Tetragonal PrLa3Co8P8 from first principles

The starting structure is Materials Project mp-1223190.

VASP relaxed the atoms and the lattice in PBE, with PBE PAW potentials (P, Co, La, Pr_3), a 520 eV cutoff, Gaussian smearing of 0.1 eV and 7×7×1 k-points along the computed cell's own vectors. The spins are collinear and spin–orbit coupling is left out, so no moment has an orbital part. An atom's moment is the part within a sphere round it, so the atoms' moments needn't add up to the cell's. In a test, a search of spin orders like the one below ended with antiparallel spins for three in four known antiferromagnets, and with parallel ones for seven in eight ferromagnets.

Computing times, on virtual CPUs of a shared Intel Xeon server
Method | k-points | Work | Runs | Total CPU time
PBE (VASP) | 7×7×1 | 1 cell of 20 atoms, relaxed | 4 | 1.9 h
A total includes any relaxation, mostly from another method's geometry, and further runs for band edges, spin states, other properties or references, whose cells and meshes can differ.

The 4f electrons of Pr are frozen in the core, as in Pr³⁺, so no computed moment includes theirs. By Hund's rules the free ion has 3.2 μB, from spin and orbit together, and a crystal's field can lower that. The PBE formation energy is against the pure elements, each relaxed by the same method, and has no fitted corrections. In a test on known compounds, such values lay typically 0.05 eV per atom from measured enthalpies, and over 0.18 in one case of ten. It doesn't show whether the crystal is stable against other compounds.

The crystal is tetragonal (P4/mmm). Its 20-atom cell in POSCAR format:
PrLa3Co8P8
1.0
3.77 0 0
0 3.77 0
0 0 22.3664
P Co La Pr
8 8 3 1
Direct
0.5 0.5 0.174
0 0 0.426
0.5 0.5 0.6781
0 0 0.9298
0 0 0.0702
0.5 0.5 0.3219
0 0 0.574
0.5 0.5 0.826
0 0.5 0.1222
0.5 0 0.374
0 0.5 0.626
0.5 0 0.8778
0.5 0 0.1222
0 0.5 0.374
0.5 0 0.626
0 0.5 0.8778
0 0 0.2481
0.5 0.5 0.5
0 0 0.7519
0.5 0.5 0

Spin moments in μB, without the 4f electrons of Pr, in the same order of atoms:
PBE: 0.00 0.00 0.00 0.01 0.01 0.00 0.00 0.00 0.43 0.36 0.36 0.43 0.43 0.36 0.36 0.43 0.01 0.00 0.01 0.02

Property | Method and value
Net spin moment of the 20-atom cell, without the 4f electrons of Pr | PBE gives 3.19 μB
Formation energy | PBE gives −1.007 eV/atom
Volume | PBE gives 15.89 Å³ per atom

In PBE the state given has parallel spins, and no gap or one of under 0.1 eV. Its spins started with sizes of 2.5 μB on Co. The crystal was first relaxed from a start with parallel spins, and two other patterns of signs were then tried at that geometry. The first state is the one given. The nearest other had antiparallel spins that don't cancel, with a net moment of 1.78 μB for this cell, and lay within 1 meV per atom of Co of it, above or below. So small a difference leaves the true order open. The relaxation kept the symmetry of the atoms and their starting spins. Any distortions of under 0.02 Å were then averaged out.

The measured ordered moment of Pr is 3.12 μB at 4 K (Kovnir et al., 2013; on samples of about this composition whose sites are disordered; it includes the orbital moment). The measured ordered moment of Co is 0.38 μB at 96 K (Kovnir et al., 2013; on samples of about this composition whose sites are disordered; it includes the orbital moment).